Relaxed structures: SnTe

Films of SnTe with (11-20) faces were cut to different thicknesses. Each has the bulk's composition, and bare surfaces. The in-plane lattice was held at the bulk's, and all atoms relaxed.

The (11-20) surface of SnTe (Fm-3m), 4.4 Å film, relaxed in PBEsol (Quantum ESPRESSO):
4
Lattice="6.277 0.0033 0 -0.0013 4.4382 0 0 0 15.2238" pbc="T T F"
Te 6.211 2.315 6.51
Sn 3.072 2.313 6.794
Sn 6.211 0.096 8.429
Te 3.073 0.094 8.713

The (11-20) surface of SnTe (Fm-3m), 8.9 Å film, relaxed in PBEsol (Quantum ESPRESSO):
8
Lattice="6.277 0.0033 0 -0.0013 4.4382 0 0 0 19.6714" pbc="T T F"
Te 6.195 2.315 6.436
Sn 3.096 2.313 6.765
Sn 6.215 0.096 8.39
Te 3.062 0.094 8.717
Te 6.2 2.315 10.954
Sn 3.076 2.313 11.281
Sn 6.235 0.096 12.906
Te 3.057 0.094 13.236

The (11-20) surface of SnTe (Fm-3m), 13.3 Å film, relaxed in PBEsol (Quantum ESPRESSO):
12
Lattice="6.277 0.0033 0 -0.0013 4.4382 0 0 0 24.1191" pbc="T T F"
Te 6.161 2.315 6.436
Sn 3.159 2.314 6.738
Sn 6.214 0.096 8.417
Te 3.042 0.094 8.71
Te 6.172 2.315 10.901
Sn 3.102 2.313 11.193
Sn 6.241 0.096 12.926
Te 3.034 0.094 13.218
Te 6.18 2.315 15.409
Sn 3.075 2.314 15.702
Sn 0.021 0.093 17.381
Te 3.023 0.094 17.683

The (11-20) surface of SnTe (Fm-3m), 17.8 Å film, relaxed in PBEsol (Quantum ESPRESSO):
16
Lattice="6.277 0.0033 0 -0.0013 4.4382 0 0 0 28.5667" pbc="T T F"
Te 6.158 2.315 6.45
Sn 3.181 2.314 6.734
Sn 6.214 0.096 8.444
Te 3.043 0.094 8.713
Te 6.166 2.315 10.904
Sn 3.122 2.314 11.144
Sn 6.224 0.096 12.968
Te 3.028 0.094 13.21
Te 6.166 2.315 15.357
Sn 3.085 2.314 15.599
Sn 6.261 0.096 17.423
Te 3.028 0.094 17.663
Te 6.181 2.315 19.854
Sn 3.075 2.313 20.123
Sn 0.043 0.093 21.833
Te 3.02 0.094 22.117
